Relaxed structures: ScN

In ScN, every N atom was replaced by P or As. Each began in the structure of ScN, and the atoms and the lattice relaxed within its symmetry.

ScP (F-43m), relaxed in PBE (Quantum ESPRESSO):
{"group": "F-43m", "cell": {"a": 5.925}, "sites": [["P", "4d", 0.25, 0.25, 0.75], ["Sc", "4a", 0, 0, 0]]}

ScAs (F-43m), relaxed in PBE (Quantum ESPRESSO):
{"group": "F-43m", "cell": {"a": 6.116}, "sites": [["As", "4d", 0.25, 0.25, 0.75], ["Sc", "4a", 0, 0, 0]]}
